Relaxed structures: RbK2BiI6

In RbK2BiI6, one Bi atom in 4 was replaced by In, Sn or Pb. All runs used one cell of 40 atoms, in which the atoms and the lattice relaxed.

RbK2BiI6 (R3), relaxed in HSE06:
{"group": "R3", "cell": {"a": 8.784, "c": 22.954}, "sites": [["Bi", "3a", 0, 0, 0.5126], ["I", "9b", 0.0542, 0.3548, 0.1051], ["I", "9b", 0.0574, 0.6675, 0.2618], ["K", "3a", 0, 0, 0.1992], ["K", "3a", 0, 0, 0.7137], ["Rb", "3a", 0, 0, 0.0003]]}

In substituting for Bi in RbK2BiI6 (R3), 1 in 4, relaxed in HSE06:
{"group": "R3", "cell": {"a": 17.506, "c": 22.842}, "sites": [["Bi", "9b", 0.1662, 0.8321, 0.82], ["I", "9b", 0.0091, 0.1389, 0.4118], ["I", "9b", 0.0257, 0.8475, 0.8947], ["I", "9b", 0.0283, 0.6938, 0.7366], ["I", "9b", 0.0285, 0.3503, 0.8952], ["I", "9b", 0.0287, 0.1943, 0.738], ["I", "9b", 0.1476, 0.1295, 0.5613], ["I", "9b", 0.1501, 0.675, 0.8937], ["I", "9b", 0.1645, 0.4703, 0.7365], ["In", "3a", 0, 0, 0.4896], ["K", "3a", 0, 0, 0.2907], ["K", "3a", 0, 0, 0.8014], ["K", "9b", 0.0038, 0.5019, 0.2844], ["K", "9b", 0.1673, 0.3374, 0.1328], ["Rb", "3a", 0, 0, 0.9997], ["Rb", "9b", 0.0003, 0.4992, 0.9993]]}

In substituting for Bi in RbK2BiI6 (R3), 1 in 4, relaxed in PBEsol:
{"group": "R3", "cell": {"a": 17.306, "c": 22.096}, "sites": [["Bi", "9b", 0.1663, 0.8321, 0.8201], ["I", "9b", 0.0095, 0.1398, 0.4108], ["I", "9b", 0.0267, 0.8497, 0.8972], ["I", "9b", 0.0291, 0.3525, 0.8973], ["I", "9b", 0.0294, 0.6919, 0.7338], ["I", "9b", 0.0298, 0.1924, 0.7354], ["I", "9b", 0.1484, 0.6732, 0.8955], ["I", "9b", 0.1494, 0.1287, 0.5646], ["I", "9b", 0.1613, 0.4689, 0.7334], ["In", "3a", 0, 0, 0.4907], ["K", "3a", 0, 0, 0.2892], ["K", "3a", 0, 0, 0.802], ["K", "9b", 0.0039, 0.5019, 0.2815], ["K", "9b", 0.1675, 0.3378, 0.1327], ["Rb", "3a", 0, 0, 0.0023], ["Rb", "9b", 0.1665, 0.3342, 0.3344]]}

In substituting for Bi in RbK2BiI6 (R3), 1 in 4, relaxed in r2SCAN:
{"group": "R3", "cell": {"a": 17.445, "c": 22.597}, "sites": [["Bi", "9b", 0.1663, 0.8322, 0.8195], ["I", "9b", 0.01, 0.1405, 0.4115], ["I", "9b", 0.0256, 0.8477, 0.8961], ["I", "9b", 0.0277, 0.6917, 0.7351], ["I", "9b", 0.0281, 0.3504, 0.8962], ["I", "9b", 0.0282, 0.192, 0.7366], ["I", "9b", 0.1487, 0.1296, 0.5632], ["I", "9b", 0.1504, 0.6744, 0.8946], ["I", "9b", 0.1626, 0.4703, 0.7347], ["In", "3a", 0, 0, 0.49], ["K", "3a", 0, 0, 0.291], ["K", "3a", 0, 0, 0.8028], ["K", "9b", 0.0041, 0.5023, 0.2837], ["K", "9b", 0.1674, 0.3376, 0.1335], ["Rb", "3a", 0, 0, 0.9999], ["Rb", "9b", 0.166, 0.3337, 0.3322]]}

Sn substituting for Bi in RbK2BiI6 (R3), 1 in 4, spin-polarized, relaxed in HSE06:
{"group": "R3", "cell": {"a": 17.544, "c": 22.899}, "sites": [["Bi", "9b", 0.1665, 0.8327, 0.8203], ["I", "9b", 0.0042, 0.1387, 0.4082], ["I", "9b", 0.0266, 0.8486, 0.8948], ["I", "9b", 0.0279, 0.35, 0.895], ["I", "9b", 0.0287, 0.6943, 0.7373], ["I", "9b", 0.029, 0.1946, 0.738], ["I", "9b", 0.1503, 0.6763, 0.8943], ["I", "9b", 0.1522, 0.1351, 0.5615], ["I", "9b", 0.1651, 0.4706, 0.7373], ["K", "3a", 0, 0, 0.2885], ["K", "3a", 0, 0, 0.8014], ["K", "9b", 0.0016, 0.5007, 0.2853], ["K", "9b", 0.1669, 0.3352, 0.1337], ["Rb", "3a", 0, 0, 0.9999], ["Rb", "9b", 0.1664, 0.3335, 0.333], ["Sn", "3a", 0, 0, 0.4884]]}

Sn substituting for Bi in RbK2BiI6 (R3), 1 in 4, spin-polarized, relaxed in PBEsol:
{"group": "R3", "cell": {"a": 17.35, "c": 22.119}, "sites": [["Bi", "9b", 0.1666, 0.8328, 0.8207], ["I", "9b", 0.0021, 0.1378, 0.4059], ["I", "9b", 0.0272, 0.851, 0.897], ["I", "9b", 0.0289, 0.3526, 0.8978], ["I", "9b", 0.0299, 0.1932, 0.7354], ["I", "9b", 0.0302, 0.6927, 0.7345], ["I", "9b", 0.148, 0.6748, 0.8969], ["I", "9b", 0.1536, 0.1344, 0.5642], ["I", "9b", 0.1624, 0.4698, 0.7347], ["K", "3a", 0, 0, 0.2857], ["K", "3a", 0, 0, 0.8009], ["K", "9b", 0.0014, 0.5005, 0.2824], ["K", "9b", 0.1671, 0.3353, 0.1338], ["Rb", "3a", 0, 0, 0.0022], ["Rb", "9b", 0.1668, 0.833, 0.3355], ["Sn", "3a", 0, 0, 0.4889]]}

Sn substituting for Bi in RbK2BiI6 (R3), 1 in 4, spin-polarized, relaxed in r2SCAN:
{"group": "R3", "cell": {"a": 17.482, "c": 22.654}, "sites": [["Bi", "9b", 0.1666, 0.8328, 0.82], ["I", "9b", 0.0033, 0.1394, 0.407], ["I", "9b", 0.0262, 0.849, 0.8959], ["I", "9b", 0.0276, 0.3504, 0.8964], ["I", "9b", 0.0281, 0.1928, 0.7368], ["I", "9b", 0.0282, 0.6924, 0.736], ["I", "9b", 0.1502, 0.6758, 0.8956], ["I", "9b", 0.153, 0.1356, 0.5629], ["I", "9b", 0.1639, 0.4715, 0.736], ["K", "3a", 0, 0, 0.2881], ["K", "3a", 0, 0, 0.8019], ["K", "9b", 0.0016, 0.5007, 0.2849], ["K", "9b", 0.1671, 0.3352, 0.1345], ["Rb", "3a", 0, 0, 0.9996], ["Rb", "9b", 0.1667, 0.3336, 0.3327], ["Sn", "3a", 0, 0, 0.4881]]}

Pb substituting for Bi in RbK2BiI6 (R3), 1 in 4, spin-polarized, relaxed in HSE06:
{"group": "R3", "cell": {"a": 17.573, "c": 22.961}, "sites": [["Bi", "9b", 0.0001, 0.5005, 0.4875], ["I", "9b", 0.0265, 0.8493, 0.8947], ["I", "9b", 0.0278, 0.3498, 0.8952], ["I", "9b", 0.0285, 0.6948, 0.7382], ["I", "9b", 0.029, 0.1952, 0.7383], ["I", "9b", 0.1401, 0.0024, 0.4035], ["I", "9b", 0.1495, 0.6771, 0.895], ["I", "9b", 0.1561, 0.1398, 0.5615], ["I", "9b", 0.1671, 0.4716, 0.7385], ["K", "3a", 0, 0, 0.286], ["K", "3a", 0, 0, 0.8006], ["K", "9b", 0.0006, 0.5, 0.8009], ["K", "9b", 0.1664, 0.3335, 0.6199], ["Pb", "3a", 0, 0, 0.4872], ["Rb", "3a", 0, 0, 0.9994], ["Rb", "9b", 0.0003, 0.4998, 0.0003]]}

Pb substituting for Bi in RbK2BiI6 (R3), 1 in 4, spin-polarized, relaxed in PBEsol:
{"group": "R3", "cell": {"a": 17.391, "c": 22.137}, "sites": [["Bi", "9b", 0.0004, 0.5003, 0.4879], ["I", "9b", 0.0274, 0.8518, 0.8974], ["I", "9b", 0.0286, 0.3523, 0.8979], ["I", "9b", 0.0294, 0.1932, 0.7356], ["I", "9b", 0.0297, 0.6936, 0.7354], ["I", "9b", 0.1418, 0.0065, 0.4005], ["I", "9b", 0.1475, 0.6762, 0.8977], ["I", "9b", 0.1585, 0.1389, 0.5647], ["I", "9b", 0.1639, 0.47, 0.7355], ["K", "3a", 0, 0, 0.2826], ["K", "3a", 0, 0, 0.8007], ["K", "9b", 0.0005, 0.5002, 0.2833], ["K", "9b", 0.0009, 0.5005, 0.8009], ["Pb", "3a", 0, 0, 0.488], ["Rb", "3a", 0, 0, 0.0024], ["Rb", "9b", 0.0014, 0.5002, 0.0033]]}

Pb substituting for Bi in RbK2BiI6 (R3), 1 in 4, spin-polarized, relaxed in r2SCAN:
{"group": "R3", "cell": {"a": 17.518, "c": 22.694}, "sites": [["Bi", "9b", 0.0001, 0.5005, 0.4873], ["I", "9b", 0.026, 0.8495, 0.896], ["I", "9b", 0.0278, 0.3503, 0.8969], ["I", "9b", 0.0281, 0.1932, 0.7372], ["I", "9b", 0.0282, 0.693, 0.7368], ["I", "9b", 0.1422, 0.0046, 0.4014], ["I", "9b", 0.1491, 0.6765, 0.8965], ["I", "9b", 0.1574, 0.1408, 0.5627], ["I", "9b", 0.1657, 0.4723, 0.7373], ["K", "3a", 0, 0, 0.2849], ["K", "3a", 0, 0, 0.8015], ["K", "9b", 0.0006, 0.5, 0.8018], ["K", "9b", 0.1662, 0.3333, 0.6195], ["Pb", "3a", 0, 0, 0.4866], ["Rb", "3a", 0, 0, 0.9994], ["Rb", "9b", 0.0003, 0.5, 0.0004]]}
